Relaxed structures: CdZn3Hg2S5Se

Biaxial strain was applied to CdZn3Hg2S5Se in the (001) plane. Positive strain is tensile. Indices refer to the conventional cell of the ordered crystal (Cm). The atoms and the rest of the lattice relaxed, so that the only stress is the imposed one.

CdZn3Hg2S5Se (Cm), relaxed in r2SCAN+SOC (our DFT code):
{"group": "Cm", "cell": {"a": 17.677, "b": 3.984, "c": 8.004, "beta": 103.22}, "sites": [["Cd", "2a", 0.1754, 0.5, 0.8191], ["Hg", "2a", 0.1685, 0.5, 0.3509], ["Hg", "2a", 0.4865, 0.5, 0.9974], ["S", "2a", 0.07, 0.5, 0.5386], ["S", "2a", 0.2603, 0, 0.3852], ["S", "2a", 0.2671, 0, 0.8779], ["S", "2a", 0.4082, 0.5, 0.2232], ["S", "2a", 0.4114, 0.5, 0.6876], ["Se", "2a", 0.0856, 0.5, 0.037], ["Zn", "2a", 0.3335, 0, 0.1732], ["Zn", "2a", 0.3389, 0, 0.6626], ["Zn", "2a", 0.4946, 0.5, 0.4972]]}

CdZn3Hg2S5Se (Cm), relaxed in r2SCANh+SOC (our DFT code):
{"group": "Cm", "cell": {"a": 17.65, "b": 3.982, "c": 7.997, "beta": 103.2}, "sites": [["Cd", "2a", 0.3248, 0, 0.1803], ["Hg", "2a", 0.0135, 0, 0.0027], ["Hg", "2a", 0.3315, 0, 0.6501], ["S", "2a", 0.0885, 0, 0.3119], ["S", "2a", 0.0916, 0, 0.777], ["S", "2a", 0.2333, 0.5, 0.122], ["S", "2a", 0.2401, 0.5, 0.6149], ["S", "2a", 0.4294, 0, 0.4614], ["Se", "2a", 0.4147, 0, 0.9629], ["Zn", "2a", 0.005, 0, 0.5027], ["Zn", "2a", 0.1612, 0.5, 0.3373], ["Zn", "2a", 0.1665, 0.5, 0.8267]]}

CdZn3Hg2S5Se (Cm), relaxed in LDA (CP2K):
{"group": "Cm", "cell": {"a": 17.438, "b": 3.929, "c": 7.884, "beta": 103.14}, "sites": [["Cd", "2a", 0.1749, 0.5, 0.8191], ["Hg", "2a", 0.1692, 0.5, 0.3549], ["Hg", "2a", 0.487, 0.5, 0.9962], ["S", "2a", 0.0688, 0.5, 0.5384], ["S", "2a", 0.2608, 0, 0.3853], ["S", "2a", 0.2672, 0, 0.8774], ["S", "2a", 0.4078, 0.5, 0.2224], ["S", "2a", 0.4112, 0.5, 0.6866], ["Se", "2a", 0.0863, 0.5, 0.0391], ["Zn", "2a", 0.3335, 0, 0.172], ["Zn", "2a", 0.3392, 0, 0.6628], ["Zn", "2a", 0.4942, 0.5, 0.4957]]}

CdZn3Hg2S5Se (Cm), +1.2% biaxial strain in the (001) plane, relaxed in HSE06 (our DFT code):
{"group": "Cm", "cell": {"a": 17.934, "b": 4.059, "c": 7.976, "beta": 103.35}, "sites": [["Cd", "2a", 0.3245, 0, 0.1787], ["Hg", "2a", 0.0115, 0, 0.0013], ["Hg", "2a", 0.3304, 0, 0.65], ["S", "2a", 0.0892, 0, 0.3117], ["S", "2a", 0.0918, 0, 0.7784], ["S", "2a", 0.2351, 0.5, 0.1235], ["S", "2a", 0.241, 0.5, 0.6161], ["S", "2a", 0.4291, 0, 0.4617], ["Se", "2a", 0.4155, 0, 0.9636], ["Zn", "2a", 0.0046, 0, 0.5015], ["Zn", "2a", 0.1612, 0.5, 0.3368], ["Zn", "2a", 0.1659, 0.5, 0.8267]]}

CdZn3Hg2S5Se (Cm), +1.2% biaxial strain in the (001) plane, relaxed in PBEsol (our DFT code):
{"group": "Cm", "cell": {"a": 17.772, "b": 4.01, "c": 7.878, "beta": 103.36}, "sites": [["Cd", "2a", 0.324, 0, 0.1808], ["Hg", "2a", 0.0119, 0, 0.0007], ["Hg", "2a", 0.3303, 0, 0.647], ["S", "2a", 0.0895, 0, 0.3128], ["S", "2a", 0.0926, 0, 0.7777], ["S", "2a", 0.2343, 0.5, 0.1238], ["S", "2a", 0.2403, 0.5, 0.6157], ["S", "2a", 0.4306, 0, 0.4619], ["Se", "2a", 0.4147, 0, 0.9641], ["Zn", "2a", 0.0051, 0, 0.5018], ["Zn", "2a", 0.1607, 0.5, 0.3366], ["Zn", "2a", 0.1661, 0.5, 0.827]]}

CdZn3Hg2S5Se (Cm), +1.2% biaxial strain in the (001) plane, relaxed in r2SCAN (our DFT code):
{"group": "Cm", "cell": {"a": 17.925, "b": 4.035, "c": 7.94, "beta": 103.41}, "sites": [["Cd", "2a", 0.324, 0, 0.1811], ["Hg", "2a", 0.0119, 0, 0.9996], ["Hg", "2a", 0.3306, 0, 0.6477], ["S", "2a", 0.0894, 0, 0.3127], ["S", "2a", 0.0927, 0, 0.7773], ["S", "2a", 0.2338, 0.5, 0.1239], ["S", "2a", 0.2399, 0.5, 0.6156], ["S", "2a", 0.431, 0, 0.4623], ["Se", "2a", 0.4146, 0, 0.9646], ["Zn", "2a", 0.0055, 0, 0.5015], ["Zn", "2a", 0.1605, 0.5, 0.3369], ["Zn", "2a", 0.1662, 0.5, 0.8269]]}

CdZn3Hg2S5Se (Cm), +1.2% biaxial strain in the (001) plane, relaxed in r2SCANh+SOC (our DFT code):
{"group": "Cm", "cell": {"a": 17.862, "b": 4.03, "c": 7.922, "beta": 103.36}, "sites": [["Cd", "2a", 0.1756, 0.5, 0.82], ["Hg", "2a", 0.1696, 0.5, 0.3513], ["Hg", "2a", 0.4881, 0.5, 0.9997], ["S", "2a", 0.07, 0.5, 0.5373], ["S", "2a", 0.2593, 0, 0.3841], ["S", "2a", 0.2656, 0, 0.8765], ["S", "2a", 0.4077, 0.5, 0.2221], ["S", "2a", 0.4109, 0.5, 0.688], ["Se", "2a", 0.0847, 0.5, 0.0364], ["Zn", "2a", 0.3339, 0, 0.1732], ["Zn", "2a", 0.3393, 0, 0.6633], ["Zn", "2a", 0.4952, 0.5, 0.4982]]}

CdZn3Hg2S5Se (Cm), +1.2% biaxial strain in the (001) plane, relaxed in LDA (CP2K):
{"group": "Cm", "cell": {"a": 17.647, "b": 3.976, "c": 7.804, "beta": 103.28}, "sites": [["Cd", "2a", 0.1753, 0.5, 0.8188], ["Hg", "2a", 0.1703, 0.5, 0.3563], ["Hg", "2a", 0.4885, 0.5, 0.9988], ["S", "2a", 0.0681, 0.5, 0.5367], ["S", "2a", 0.2602, 0, 0.3848], ["S", "2a", 0.2661, 0, 0.8758], ["S", "2a", 0.407, 0.5, 0.2215], ["S", "2a", 0.4106, 0.5, 0.6867], ["Se", "2a", 0.0857, 0.5, 0.0382], ["Zn", "2a", 0.3338, 0, 0.1722], ["Zn", "2a", 0.3399, 0, 0.6637], ["Zn", "2a", 0.4944, 0.5, 0.4965]]}

CdZn3Hg2S5Se (Cm), +2.4% biaxial strain in the (001) plane, relaxed in HSE06 (our DFT code):
{"group": "Cm", "cell": {"a": 18.147, "b": 4.107, "c": 7.91, "beta": 103.53}, "sites": [["Cd", "2a", 0.1758, 0.5, 0.8217], ["Hg", "2a", 0.1704, 0.5, 0.3506], ["Hg", "2a", 0.4897, 0.5, 0.0006], ["S", "2a", 0.0705, 0.5, 0.5373], ["S", "2a", 0.2585, 0, 0.383], ["S", "2a", 0.264, 0, 0.8754], ["S", "2a", 0.4077, 0.5, 0.2208], ["S", "2a", 0.4103, 0.5, 0.6882], ["Se", "2a", 0.0839, 0.5, 0.0355], ["Zn", "2a", 0.3344, 0, 0.1735], ["Zn", "2a", 0.3391, 0, 0.6638], ["Zn", "2a", 0.4955, 0.5, 0.4993]]}

CdZn3Hg2S5Se (Cm), +2.4% biaxial strain in the (001) plane, relaxed in PBEsol (our DFT code):
{"group": "Cm", "cell": {"a": 17.983, "b": 4.057, "c": 7.807, "beta": 103.54}, "sites": [["Cd", "2a", 0.3237, 0, 0.1808], ["Hg", "2a", 0.0104, 0, 0.9984], ["Hg", "2a", 0.3293, 0, 0.6461], ["S", "2a", 0.09, 0, 0.3127], ["S", "2a", 0.0932, 0, 0.7786], ["S", "2a", 0.2353, 0.5, 0.1251], ["S", "2a", 0.2407, 0.5, 0.6164], ["S", "2a", 0.4312, 0, 0.4632], ["Se", "2a", 0.4153, 0, 0.965], ["Zn", "2a", 0.005, 0, 0.5009], ["Zn", "2a", 0.1602, 0.5, 0.3358], ["Zn", "2a", 0.1658, 0.5, 0.8268]]}

CdZn3Hg2S5Se (Cm), +2.4% biaxial strain in the (001) plane, relaxed in r2SCAN (our DFT code):
{"group": "Cm", "cell": {"a": 18.137, "b": 4.083, "c": 7.871, "beta": 103.59}, "sites": [["Cd", "2a", 0.1763, 0.5, 0.819], ["Hg", "2a", 0.1705, 0.5, 0.3533], ["Hg", "2a", 0.4896, 0.5, 0.0029], ["S", "2a", 0.0685, 0.5, 0.5364], ["S", "2a", 0.2597, 0, 0.3836], ["S", "2a", 0.2651, 0, 0.8748], ["S", "2a", 0.4067, 0.5, 0.2218], ["S", "2a", 0.4101, 0.5, 0.6875], ["Se", "2a", 0.0849, 0.5, 0.0346], ["Zn", "2a", 0.3341, 0, 0.1731], ["Zn", "2a", 0.3399, 0, 0.6638], ["Zn", "2a", 0.4946, 0.5, 0.4993]]}

CdZn3Hg2S5Se (Cm), +2.4% biaxial strain in the (001) plane, relaxed in r2SCANh+SOC (our DFT code):
{"group": "Cm", "cell": {"a": 18.074, "b": 4.078, "c": 7.853, "beta": 103.54}, "sites": [["Cd", "2a", 0.176, 0.5, 0.8203], ["Hg", "2a", 0.1706, 0.5, 0.3521], ["Hg", "2a", 0.4895, 0.5, 0.002], ["S", "2a", 0.0695, 0.5, 0.5361], ["S", "2a", 0.2588, 0, 0.3833], ["S", "2a", 0.2647, 0, 0.8752], ["S", "2a", 0.4072, 0.5, 0.2212], ["S", "2a", 0.4104, 0.5, 0.6881], ["Se", "2a", 0.0841, 0.5, 0.0355], ["Zn", "2a", 0.3342, 0, 0.1733], ["Zn", "2a", 0.3397, 0, 0.664], ["Zn", "2a", 0.4953, 0.5, 0.4991]]}

CdZn3Hg2S5Se (Cm), +2.4% biaxial strain in the (001) plane, relaxed in LDA (CP2K):
{"group": "Cm", "cell": {"a": 17.857, "b": 4.024, "c": 7.731, "beta": 103.46}, "sites": [["Cd", "2a", 0.1757, 0.5, 0.8187], ["Hg", "2a", 0.1713, 0.5, 0.3572], ["Hg", "2a", 0.4899, 0.5, 0.0011], ["S", "2a", 0.0675, 0.5, 0.5352], ["S", "2a", 0.2597, 0, 0.3841], ["S", "2a", 0.2652, 0, 0.8746], ["S", "2a", 0.4064, 0.5, 0.2207], ["S", "2a", 0.41, 0.5, 0.6867], ["Se", "2a", 0.0851, 0.5, 0.0371], ["Zn", "2a", 0.3342, 0, 0.1726], ["Zn", "2a", 0.3403, 0, 0.6645], ["Zn", "2a", 0.4946, 0.5, 0.4975]]}

CdZn3Hg2S5Se (Cm), +3.6% biaxial strain in the (001) plane, relaxed in HSE06 (our DFT code):
{"group": "Cm", "cell": {"a": 18.359, "b": 4.155, "c": 7.85, "beta": 103.74}, "sites": [["Cd", "2a", 0.3239, 0, 0.1779], ["Hg", "2a", 0.0091, 0, 0.9975], ["Hg", "2a", 0.3288, 0, 0.649], ["S", "2a", 0.0901, 0, 0.3117], ["S", "2a", 0.0926, 0, 0.78], ["S", "2a", 0.2368, 0.5, 0.1255], ["S", "2a", 0.2418, 0.5, 0.6178], ["S", "2a", 0.4297, 0, 0.4635], ["Se", "2a", 0.4167, 0, 0.9653], ["Zn", "2a", 0.0045, 0, 0.4999], ["Zn", "2a", 0.1606, 0.5, 0.3356], ["Zn", "2a", 0.1654, 0.5, 0.8264]]}

CdZn3Hg2S5Se (Cm), +3.6% biaxial strain in the (001) plane, relaxed in PBEsol (our DFT code):
{"group": "Cm", "cell": {"a": 18.194, "b": 4.105, "c": 7.743, "beta": 103.74}, "sites": [["Cd", "2a", 0.3234, 0, 0.1807], ["Hg", "2a", 0.0091, 0, 0.9964], ["Hg", "2a", 0.3284, 0, 0.6456], ["S", "2a", 0.0905, 0, 0.3126], ["S", "2a", 0.0936, 0, 0.7796], ["S", "2a", 0.2362, 0.5, 0.1262], ["S", "2a", 0.2411, 0.5, 0.6171], ["S", "2a", 0.4316, 0, 0.4643], ["Se", "2a", 0.4158, 0, 0.9659], ["Zn", "2a", 0.0049, 0, 0.5], ["Zn", "2a", 0.1599, 0.5, 0.335], ["Zn", "2a", 0.1655, 0.5, 0.8265]]}

CdZn3Hg2S5Se (Cm), +3.6% biaxial strain in the (001) plane, relaxed in r2SCAN (our DFT code):
{"group": "Cm", "cell": {"a": 18.35, "b": 4.13, "c": 7.809, "beta": 103.81}, "sites": [["Cd", "2a", 0.1765, 0.5, 0.8192], ["Hg", "2a", 0.1714, 0.5, 0.3538], ["Hg", "2a", 0.4909, 0.5, 0.0051], ["S", "2a", 0.0681, 0.5, 0.5353], ["S", "2a", 0.2594, 0, 0.3828], ["S", "2a", 0.2643, 0, 0.8736], ["S", "2a", 0.4063, 0.5, 0.2208], ["S", "2a", 0.4096, 0.5, 0.6878], ["Se", "2a", 0.0843, 0.5, 0.0338], ["Zn", "2a", 0.3344, 0, 0.1731], ["Zn", "2a", 0.3402, 0, 0.6646], ["Zn", "2a", 0.4945, 0.5, 0.5002]]}

CdZn3Hg2S5Se (Cm), +3.6% biaxial strain in the (001) plane, relaxed in r2SCAN+SOC (our DFT code):
{"group": "Cm", "cell": {"a": 18.313, "b": 4.128, "c": 7.799, "beta": 103.77}, "sites": [["Cd", "2a", 0.1764, 0.5, 0.8195], ["Hg", "2a", 0.1714, 0.5, 0.3536], ["Hg", "2a", 0.4909, 0.5, 0.0046], ["S", "2a", 0.0684, 0.5, 0.5349], ["S", "2a", 0.259, 0, 0.3827], ["S", "2a", 0.2641, 0, 0.8739], ["S", "2a", 0.4065, 0.5, 0.2204], ["S", "2a", 0.4098, 0.5, 0.6881], ["Se", "2a", 0.084, 0.5, 0.0345], ["Zn", "2a", 0.3345, 0, 0.1733], ["Zn", "2a", 0.3402, 0, 0.6647], ["Zn", "2a", 0.4948, 0.5, 0.4998]]}

CdZn3Hg2S5Se (Cm), +3.6% biaxial strain in the (001) plane, relaxed in r2SCANh+SOC (our DFT code):
{"group": "Cm", "cell": {"a": 18.286, "b": 4.126, "c": 7.791, "beta": 103.76}, "sites": [["Cd", "2a", 0.3237, 0, 0.1795], ["Hg", "2a", 0.0092, 0, 0.9959], ["Hg", "2a", 0.3286, 0, 0.6474], ["S", "2a", 0.0901, 0, 0.3118], ["S", "2a", 0.0932, 0, 0.7797], ["S", "2a", 0.2362, 0.5, 0.1259], ["S", "2a", 0.2415, 0.5, 0.6176], ["S", "2a", 0.4309, 0, 0.4649], ["Se", "2a", 0.4164, 0, 0.9653], ["Zn", "2a", 0.0047, 0, 0.5001], ["Zn", "2a", 0.16, 0.5, 0.3353], ["Zn", "2a", 0.1655, 0.5, 0.8266]]}

CdZn3Hg2S5Se (Cm), +3.6% biaxial strain in the (001) plane, relaxed in LDA (CP2K):
{"group": "Cm", "cell": {"a": 18.066, "b": 4.071, "c": 7.665, "beta": 103.67}, "sites": [["Cd", "2a", 0.1761, 0.5, 0.8185], ["Hg", "2a", 0.1721, 0.5, 0.3577], ["Hg", "2a", 0.4912, 0.5, 0.0033], ["S", "2a", 0.067, 0.5, 0.5338], ["S", "2a", 0.2592, 0, 0.3834], ["S", "2a", 0.2643, 0, 0.8735], ["S", "2a", 0.406, 0.5, 0.2199], ["S", "2a", 0.4095, 0.5, 0.6869], ["Se", "2a", 0.0846, 0.5, 0.0359], ["Zn", "2a", 0.3346, 0, 0.173], ["Zn", "2a", 0.3407, 0, 0.6654], ["Zn", "2a", 0.4947, 0.5, 0.4986]]}

CdZn3Hg2S5Se (Cm), +3.6% biaxial strain in the (001) plane, other dimensions held, relaxed in HSE06 (our DFT code):
{"group": "Cm", "cell": {"a": 18.359, "b": 4.155, "c": 8.063, "beta": 103.65}, "sites": [["Cd", "2a", 0.1753, 0.5, 0.823], ["Hg", "2a", 0.17, 0.5, 0.349], ["Hg", "2a", 0.4896, 0.5, 0.9994], ["S", "2a", 0.0715, 0.5, 0.5379], ["S", "2a", 0.2589, 0, 0.3831], ["S", "2a", 0.2639, 0, 0.8759], ["S", "2a", 0.4085, 0.5, 0.2204], ["S", "2a", 0.4106, 0.5, 0.6889], ["Se", "2a", 0.0838, 0.5, 0.0364], ["Zn", "2a", 0.3344, 0, 0.1736], ["Zn", "2a", 0.3384, 0, 0.6633], ["Zn", "2a", 0.4951, 0.5, 0.4992]]}

CdZn3Hg2S5Se (Cm), +3.6% biaxial strain in the (001) plane, other dimensions held, relaxed in PBEsol (our DFT code):
{"group": "Cm", "cell": {"a": 18.194, "b": 4.105, "c": 7.97, "beta": 103.68}, "sites": [["Cd", "2a", 0.3243, 0, 0.1787], ["Hg", "2a", 0.0108, 0, 0.0001], ["Hg", "2a", 0.3297, 0, 0.6486], ["S", "2a", 0.0898, 0, 0.3124], ["S", "2a", 0.0922, 0, 0.7788], ["S", "2a", 0.2352, 0.5, 0.1244], ["S", "2a", 0.2403, 0.5, 0.6165], ["S", "2a", 0.43, 0, 0.4624], ["Se", "2a", 0.4156, 0, 0.9642], ["Zn", "2a", 0.0053, 0, 0.5008], ["Zn", "2a", 0.1611, 0.5, 0.3365], ["Zn", "2a", 0.1656, 0.5, 0.8265]]}

CdZn3Hg2S5Se (Cm), +3.6% biaxial strain in the (001) plane, other dimensions held, relaxed in r2SCAN (our DFT code):
{"group": "Cm", "cell": {"a": 18.35, "b": 4.13, "c": 8.032, "beta": 103.71}, "sites": [["Cd", "2a", 0.1758, 0.5, 0.821], ["Hg", "2a", 0.17, 0.5, 0.3509], ["Hg", "2a", 0.4891, 0.5, 0.0009], ["S", "2a", 0.0696, 0.5, 0.5374], ["S", "2a", 0.2602, 0, 0.3836], ["S", "2a", 0.2653, 0, 0.8756], ["S", "2a", 0.4076, 0.5, 0.2217], ["S", "2a", 0.4102, 0.5, 0.6876], ["Se", "2a", 0.0846, 0.5, 0.0354], ["Zn", "2a", 0.3344, 0, 0.1736], ["Zn", "2a", 0.339, 0, 0.6631], ["Zn", "2a", 0.4943, 0.5, 0.4993]]}

CdZn3Hg2S5Se (Cm), +3.6% biaxial strain in the (001) plane, other dimensions held, relaxed in r2SCANh+SOC (our DFT code):
{"group": "Cm", "cell": {"a": 18.286, "b": 4.126, "c": 8.012, "beta": 103.66}, "sites": [["Cd", "2a", 0.3245, 0, 0.178], ["Hg", "2a", 0.0108, 0, 0.9996], ["Hg", "2a", 0.3299, 0, 0.65], ["S", "2a", 0.0894, 0, 0.3116], ["S", "2a", 0.0919, 0, 0.779], ["S", "2a", 0.2353, 0.5, 0.1241], ["S", "2a", 0.2408, 0.5, 0.6168], ["S", "2a", 0.4294, 0, 0.463], ["Se", "2a", 0.4161, 0, 0.9637], ["Zn", "2a", 0.0051, 0, 0.501], ["Zn", "2a", 0.1611, 0.5, 0.3367], ["Zn", "2a", 0.1656, 0.5, 0.8264]]}

CdZn3Hg2S5Se (Cm), +3.6% biaxial strain in the (001) plane, other dimensions held, relaxed in LDA (CP2K):
{"group": "Cm", "cell": {"a": 18.066, "b": 4.071, "c": 7.899, "beta": 103.6}, "sites": [["Cd", "2a", 0.3247, 0, 0.1787], ["Hg", "2a", 0.0108, 0, 0.0008], ["Hg", "2a", 0.3293, 0, 0.6464], ["S", "2a", 0.0899, 0, 0.3132], ["S", "2a", 0.0925, 0, 0.7789], ["S", "2a", 0.2345, 0.5, 0.1242], ["S", "2a", 0.24, 0.5, 0.6161], ["S", "2a", 0.4311, 0, 0.4639], ["Se", "2a", 0.4155, 0, 0.9628], ["Zn", "2a", 0.0055, 0, 0.5019], ["Zn", "2a", 0.1607, 0.5, 0.3363], ["Zn", "2a", 0.1655, 0.5, 0.8268]]}
